Computed properties of CeCuSiH (P-3m1)

This crystal was built from CeCuSnH (P-3m1; itself made from CeCuGeH by substitution) by replacing Sn by Si.

How was it computed?
The geometry is from PBE (VASP, 520 eV cutoff) under symmetry constraints. Values from the machine-learned potential SevenNet-l3i5+D3(BJ) follow a separate relaxation.

Computing times, on virtual CPUs of a shared server
Method | k-points | One run
PBE (VASP) | 7×7×3 | 2.3 min on 1 CPU
r2SCAN (VASP) | 7×7×3 | 4.2 min on 2 CPUs
SevenNet-l3i5+D3(BJ) | n/a | under 1 s on 1 CPU
One run is the wall time to compute the 8-atom cell from scratch, at fixed geometry with those k-points, plus any analysis of its bands, orbitals and charges, which differs between methods.

Where are the atoms?
data_CeCuSiH
_symmetry_space_group_name_H-M 'P-3m1'
_symmetry_Int_Tables_number 164
_cell_length_a 4.095
_cell_length_b 4.095
_cell_length_c 8.291
_cell_angle_alpha 90
_cell_angle_beta 90
_cell_angle_gamma 120
loop_
_atom_site_label
_atom_site_fract_x
_atom_site_fract_y
_atom_site_fract_z
H1 0.6667 0.3333 0.0338
Cu1 0.6667 0.3333 0.2409
Si1 0.3333 0.6667 0.2735
Ce1 0 0 0.5
Ce2 0 0 0

What does the calculation predict?
Property | Method and value
Formation energy (eV/atom) | PBE gives −0.552, SevenNet-l3i5+D3(BJ) gives −0.536
Volume per atom (Å³) | PBE gives 15.05, SevenNet-l3i5+D3(BJ) gives 14.88
Bulk modulus (GPa) | PBE gives 93, SevenNet-l3i5+D3(BJ) gives 110
Highest TO phonon at Γ (cm⁻¹) | PBE gives 1006, SevenNet-l3i5+D3(BJ) gives 1290

It has no band gap in PBE. PBE in the program GPAW has no result, as it didn't converge within the allowed steps. PW91 in the program GPAW has no result, as it didn't converge within the allowed steps.

What is known of its stability?
At 0 K, PBE finds no imaginary vibration at the zone centre.